Relaxed structures: BaSr4O5

Films of BaSr4O5 with (010) faces were cut to different thicknesses. Each has the bulk's composition, and bare surfaces. Indices refer to the conventional cell of the ordered crystal (C2/m). On the cubic axes of the simpler crystal in which Sr and Ba aren't told apart, (010) is of the type {110}. The in-plane lattice was held at the bulk's, and all atoms relaxed.

BaSr4O5 (C2/m), relaxed in HSE06:
{"group": "C2/m", "cell": {"a": 12.278, "b": 3.693, "c": 9.081, "beta": 119.54}, "sites": [["Ba", "2a", 0, 0, 0], ["O", "2c", 0, 0, 0.5], ["O", "4i", 0.1053, 0.5, 0.8922], ["O", "4i", 0.2037, 0, 0.3086], ["Sr", "4i", 0.1013, 0.5, 0.4052], ["Sr", "4i", 0.1977, 0, 0.7964]]}

BaSr4O5 (C2/m), relaxed in PBEsol:
{"group": "C2/m", "cell": {"a": 12.2, "b": 3.669, "c": 9.023, "beta": 119.55}, "sites": [["Ba", "2a", 0, 0, 0], ["O", "2c", 0, 0, 0.5], ["O", "4i", 0.1056, 0.5, 0.8924], ["O", "4i", 0.2036, 0, 0.3087], ["Sr", "4i", 0.101, 0.5, 0.4047], ["Sr", "4i", 0.1982, 0, 0.7964]]}

BaSr4O5 (C2/m), relaxed in r2SCAN+D4:
{"group": "C2/m", "cell": {"a": 12.268, "b": 3.689, "c": 9.075, "beta": 119.56}, "sites": [["Ba", "2a", 0, 0, 0], ["O", "2c", 0, 0, 0.5], ["O", "4i", 0.1058, 0.5, 0.8921], ["O", "4i", 0.2037, 0, 0.309], ["Sr", "4i", 0.1009, 0.5, 0.4047], ["Sr", "4i", 0.1983, 0, 0.7963]]}

The (010) surface of BaSr4O5 (C2/m), 3.7 Å film, relaxed in HSE06:
20
Lattice="11.1023 -0.0006 0 -2.4754 8.7355 0 0 0 14.8345" pbc="T T F"
Ba 4.313 4.367 6.293
Sr 3.049 0.834 6.672
Sr 9.275 2.601 6.725
Sr -0.648 6.134 6.725
Sr 5.578 7.901 6.672
O 5.551 0 6.783
O 6.892 3.468 6.759
O 1.735 5.267 6.759
O 0.618 1.692 6.963
O 8.009 7.043 6.963
O 3.696 2.675 7.871
O 4.931 6.06 7.871
O 8.524 0.899 8.076
Sr 6.141 1.766 8.109
O -1.238 4.368 8.052
Sr 2.486 6.969 8.109
O 0.103 7.836 8.076
Sr 1.265 3.534 8.163
Sr 7.362 5.201 8.163
Ba 0 0 8.541

The (010) surface of BaSr4O5 (C2/m), 3.7 Å film, relaxed in PBEsol:
20
Lattice="11.0307 0 0 -2.459 8.6817 0 0 0 14.8345" pbc="T T F"
Ba 4.286 4.341 6.305
Sr 3.033 0.834 6.652
Sr 9.213 2.589 6.703
Sr -0.641 6.093 6.703
Sr 5.539 7.848 6.652
O 5.515 0 6.796
O 6.838 3.45 6.783
O 1.734 5.231 6.783
O 0.614 1.687 6.958
O 7.957 6.995 6.958
O 3.672 2.654 7.876
O 4.9 6.028 7.876
O -1.23 4.341 8.039
O 8.479 0.89 8.051
Sr 6.104 1.752 8.131
Sr 2.468 6.929 8.131
O 0.093 7.791 8.051
Sr 1.253 3.507 8.183
Sr 7.318 5.175 8.183
Ba 0 0 8.53

The (010) surface of BaSr4O5 (C2/m), 3.7 Å film, relaxed in r2SCAN:
20
Lattice="11.1172 -0.0007 0 -2.4788 8.7503 0 0 0 14.8345" pbc="T T F"
Ba 4.319 4.375 6.285
Sr 3.054 0.836 6.657
Sr 9.289 2.605 6.711
Sr -0.65 6.145 6.711
Sr 5.584 7.914 6.657
O 5.559 0 6.78
O 6.901 3.475 6.761
O 1.738 5.275 6.761
O 0.619 1.698 6.955
O 8.019 7.052 6.955
O 3.7 2.677 7.879
O 4.938 6.072 7.879
O 8.536 0.899 8.073
Sr 6.148 1.769 8.124
O -1.239 4.375 8.054
Sr 2.491 6.981 8.124
O 0.103 7.85 8.073
Sr 1.265 3.539 8.178
Sr 7.373 5.211 8.178
Ba 0 0 8.55

The (010) surface of BaSr4O5 (C2/m), 3.7 Å film, relaxed in r2SCAN+D4:
20
Lattice="11.0913 -0.0004 0 -2.4728 8.7315 0 0 0 14.8345" pbc="T T F"
Ba 4.309 4.366 6.281
Sr 3.045 0.834 6.651
Sr 9.268 2.601 6.708
Sr -0.65 6.13 6.708
Sr 5.573 7.897 6.651
O 5.546 0 6.776
O 6.884 3.469 6.762
O 1.735 5.262 6.762
O 0.616 1.695 6.955
O 8.002 7.036 6.955
O 3.693 2.67 7.879
O 4.926 6.061 7.879
O 8.517 0.896 8.072
Sr 6.132 1.764 8.126
O -1.236 4.366 8.059
Sr 2.486 6.967 8.126
O 0.102 7.835 8.072
Sr 1.264 3.531 8.184
Sr 7.355 5.2 8.184
Ba 0 0 8.554

The (010) surface of BaSr4O5 (C2/m), 5.5 Å film, relaxed in HSE06:
30
Lattice="11.1023 -0.0006 0 -2.4754 8.7355 0 0 0 16.6691" pbc="T T F"
Ba 4.313 4.367 6.44
Sr 3.172 0.813 6.619
O 1.009 1.697 6.621
Sr 9.025 2.726 6.628
Sr -0.398 6.009 6.628
O 7.618 7.038 6.621
Sr 5.455 7.922 6.619
O 5.551 0 6.677
O 6.857 3.468 6.674
O 1.77 5.267 6.674
Ba 0 0 8.335
O 8.555 1.028 8.335
Sr 6.122 1.754 8.335
O 3.764 2.634 8.335
Sr 1.291 3.391 8.335
O -1.238 4.368 8.335
Sr 7.336 5.344 8.335
O 4.863 6.101 8.335
Sr 2.505 6.981 8.335
O 0.071 7.707 8.335
O 5.551 0 9.992
Sr 3.172 0.813 10.05
O 1.009 1.697 10.048
Sr 9.025 2.726 10.041
O 6.857 3.468 9.995
O 1.77 5.267 9.995
Sr -0.398 6.009 10.041
O 7.618 7.038 10.048
Sr 5.455 7.922 10.05
Ba 4.313 4.367 10.229

The (010) surface of BaSr4O5 (C2/m), 5.5 Å film, relaxed in PBEsol:
30
Lattice="11.0307 0 0 -2.459 8.6817 0 0 0 16.6691" pbc="T T F"
Ba 4.286 4.341 6.449
Sr 3.15 0.813 6.626
O 0.986 1.694 6.636
Sr 8.99 2.697 6.634
Sr -0.418 5.985 6.634
O 7.586 6.988 6.636
Sr 5.421 7.869 6.626
O 5.515 0 6.694
O 6.82 3.443 6.691
O 1.752 5.239 6.691
Ba 0 0 8.335
O 8.502 1.008 8.335
Sr 6.086 1.745 8.335
O 3.733 2.624 8.335
Sr 1.274 3.386 8.335
O -1.23 4.341 8.335
Sr 7.297 5.296 8.335
O 4.839 6.058 8.335
Sr 2.486 6.936 8.335
O 0.07 7.673 8.335
O 5.515 0 9.975
Sr 3.15 0.813 10.043
O 0.986 1.694 10.034
Sr 8.99 2.697 10.036
O 6.82 3.443 9.978
O 1.752 5.239 9.978
Sr -0.418 5.985 10.036
O 7.586 6.988 10.034
Sr 5.421 7.869 10.043
Ba 4.286 4.341 10.22

The (010) surface of BaSr4O5 (C2/m), 5.5 Å film, relaxed in r2SCAN:
30
Lattice="11.1172 -0.0007 0 -2.4788 8.7503 0 0 0 16.6691" pbc="T T F"
Ba 4.319 4.375 6.427
Sr 3.168 0.824 6.615
O 0.969 1.723 6.617
Sr 9.082 2.709 6.619
Sr -0.443 6.04 6.619
O 7.67 7.027 6.617
Sr 5.47 7.926 6.615
O 5.559 0 6.677
O 6.885 3.463 6.675
O 1.753 5.287 6.675
Ba 0 0 8.335
O 8.57 1.002 8.335
Sr 6.141 1.757 8.335
O 3.759 2.634 8.335
Sr 1.283 3.427 8.335
O -1.239 4.375 8.335
Sr 7.356 5.323 8.335
O 4.88 6.116 8.335
Sr 2.497 6.992 8.335
O 0.068 7.748 8.335
O 5.559 0 9.992
Sr 9.082 2.709 10.05
O 6.885 3.463 9.994
O 1.753 5.287 9.994
Sr -0.443 6.04 10.05
Sr 3.168 0.824 10.054
O 0.969 1.723 10.052
O 7.67 7.027 10.052
Sr 5.47 7.926 10.054
Ba 4.319 4.375 10.242

The (010) surface of BaSr4O5 (C2/m), 5.5 Å film, relaxed in r2SCAN+D4:
30
Lattice="11.0913 -0.0004 0 -2.4728 8.7315 0 0 0 16.6691" pbc="T T F"
Ba 4.309 4.366 6.426
Sr 3.156 0.827 6.614
O 0.947 1.728 6.616
Sr 9.079 2.696 6.618
Sr -0.46 6.035 6.618
O 7.671 7.003 6.616
Sr 5.463 7.905 6.614
O 5.546 0 6.677
O 6.875 3.451 6.674
O 1.744 5.28 6.674
Ba 0 0 8.335
O 8.553 0.99 8.335
Sr 6.131 1.753 8.335
O 3.746 2.629 8.335
Sr 1.275 3.43 8.335
O -1.236 4.366 8.335
Sr 7.343 5.301 8.335
O 4.872 6.102 8.335
Sr 2.488 6.979 8.335
O 0.065 7.741 8.335
O 5.546 0 9.992
O 6.875 3.451 9.995
O 1.744 5.28 9.995
Sr 3.156 0.827 10.055
O 0.947 1.728 10.053
Sr 9.079 2.696 10.051
Sr -0.46 6.035 10.051
O 7.671 7.003 10.053
Sr 5.463 7.905 10.055
Ba 4.309 4.366 10.243

The (010) surface of BaSr4O5 (C2/m), 7.3 Å film, relaxed in HSE06:
40
Lattice="11.1023 -0.0006 0 -2.4754 8.7355 0 0 0 18.5036" pbc="T T F"
Ba 4.313 4.367 6.384
Sr 3.121 0.831 6.578
Sr 9.215 2.658 6.628
Sr -0.588 6.077 6.628
Sr 5.506 7.904 6.578
O 5.551 0 6.716
O 0.611 1.81 6.697
O 8.016 6.924 6.697
O 6.852 3.465 6.779
O 1.775 5.27 6.779
O 3.681 2.576 8.033
O 4.946 6.159 8.033
O 8.56 0.895 8.09
O 0.067 7.84 8.09
Sr 6.163 1.727 8.237
Sr 1.235 3.495 8.227
O -1.238 4.368 8.165
Sr 7.392 5.24 8.227
Sr 2.464 7.008 8.237
Ba 0 0 8.264
Ba 4.313 4.367 10.24
O 5.551 0 10.338
Sr 3.079 0.873 10.276
Sr 9.253 2.64 10.266
Sr -0.626 6.095 10.266
Sr 5.548 7.862 10.276
O 6.856 3.472 10.413
O 1.771 5.263 10.413
O 0.632 1.792 10.47
O 7.995 6.943 10.47
O 8.564 0.902 11.725
O 0.063 7.833 11.725
O 3.703 2.557 11.806
O -1.238 4.368 11.788
O 4.924 6.178 11.806
Sr 6.201 1.709 11.875
Sr 1.192 3.536 11.926
Sr 7.435 5.198 11.926
Sr 2.426 7.026 11.875
Ba 0 0 12.12

The (010) surface of BaSr4O5 (C2/m), 7.3 Å film, relaxed in PBEsol:
40
Lattice="11.0307 0 0 -2.459 8.6817 0 0 0 18.5036" pbc="T T F"
Ba 4.286 4.341 6.397
Sr 3.097 0.825 6.579
Sr 9.155 2.643 6.634
Sr -0.583 6.038 6.634
Sr 5.474 7.856 6.579
O 5.515 0 6.743
O 0.604 1.798 6.726
O 7.968 6.884 6.726
O 6.799 3.448 6.813
O 1.773 5.234 6.813
O 3.655 2.555 8.039
O 4.917 6.127 8.039
O 8.504 0.891 8.092
O 0.067 7.791 8.092
O -1.23 4.341 8.17
Ba 0 0 8.29
Sr 6.12 1.716 8.26
Sr 1.228 3.47 8.254
Sr 7.344 5.211 8.254
Sr 2.452 6.966 8.26
Sr 3.058 0.871 10.249
Sr 9.197 2.625 10.243
Ba 4.286 4.341 10.214
Sr -0.625 6.056 10.243
Sr 5.514 7.811 10.249
O 5.515 0 10.334
O 6.812 3.45 10.412
O 1.76 5.232 10.412
O 0.631 1.786 10.464
O 7.941 6.896 10.464
O 8.518 0.893 11.691
O 0.054 7.789 11.691
O 3.682 2.543 11.778
O -1.23 4.341 11.761
O 4.89 6.138 11.778
Sr 6.162 1.698 11.87
Sr 1.189 3.516 11.924
Sr 7.383 5.166 11.924
Sr 2.41 6.984 11.87
Ba 0 0 12.107

The (010) surface of BaSr4O5 (C2/m), 7.3 Å film, relaxed in r2SCAN:
40
Lattice="11.1172 -0.0007 0 -2.4788 8.7503 0 0 0 18.5036" pbc="T T F"
Ba 4.319 4.375 6.377
Sr 3.121 0.83 6.567
Sr 9.227 2.664 6.621
Sr -0.589 6.086 6.621
Sr 5.517 7.92 6.567
O 5.559 0 6.717
O 0.61 1.816 6.697
O 8.028 6.934 6.697
O 6.856 3.472 6.788
O 1.782 5.277 6.788
O 3.681 2.569 8.047
O 4.957 6.181 8.047
O 8.569 0.899 8.1
O 0.069 7.851 8.1
Sr 1.236 3.499 8.248
O -1.239 4.375 8.176
Sr 7.402 5.251 8.248
Ba 0 0 8.28
Sr 6.168 1.729 8.254
Sr 2.47 7.021 8.254
Ba 4.319 4.375 10.223
O 5.559 0 10.328
Sr 3.083 0.876 10.255
Sr 9.268 2.645 10.25
Sr -0.63 6.104 10.25
Sr 5.556 7.874 10.255
O 6.867 3.475 10.404
O 1.772 5.274 10.404
O 0.638 1.806 10.456
O 8 6.944 10.456
O 8.58 0.902 11.716
O 0.058 7.848 11.716
O 3.709 2.559 11.806
O -1.239 4.375 11.787
O 4.93 6.191 11.806
Sr 6.209 1.71 11.883
Sr 1.198 3.545 11.936
Sr 7.441 5.205 11.936
Sr 2.429 7.039 11.883
Ba 0 0 12.127

The (010) surface of BaSr4O5 (C2/m), 7.3 Å film, relaxed in r2SCAN+D4:
40
Lattice="11.0913 -0.0004 0 -2.4728 8.7315 0 0 0 18.5036" pbc="T T F"
Ba 4.309 4.366 6.376
Sr 3.113 0.828 6.567
Sr 9.207 2.658 6.621
Sr -0.588 6.073 6.621
Sr 5.506 7.903 6.567
O 5.546 0 6.718
O 0.609 1.812 6.698
O 8.009 6.919 6.698
O 6.839 3.466 6.79
O 1.779 5.265 6.79
O 8.55 0.898 8.103
O 3.672 2.563 8.05
O 4.946 6.169 8.05
O 0.069 7.834 8.103
O -1.236 4.366 8.178
Ba 0 0 8.285
Sr 6.153 1.725 8.257
Sr 1.234 3.492 8.253
Sr 7.385 5.24 8.253
Sr 2.465 7.006 8.257
Sr 9.248 2.64 10.246
Ba 4.309 4.366 10.218
Sr -0.629 6.091 10.246
O 5.546 0 10.325
Sr 3.076 0.874 10.251
Sr 5.543 7.857 10.251
O 6.851 3.468 10.4
O 1.768 5.263 10.4
O 0.637 1.803 10.453
O 7.981 6.928 10.453
O 8.561 0.899 11.714
O 0.057 7.832 11.714
O 3.7 2.553 11.805
O -1.236 4.366 11.786
O 4.918 6.178 11.805
Sr 6.194 1.707 11.883
Sr 1.197 3.537 11.937
Sr 7.422 5.194 11.937
Sr 2.425 7.024 11.883
Ba 0 0 12.127
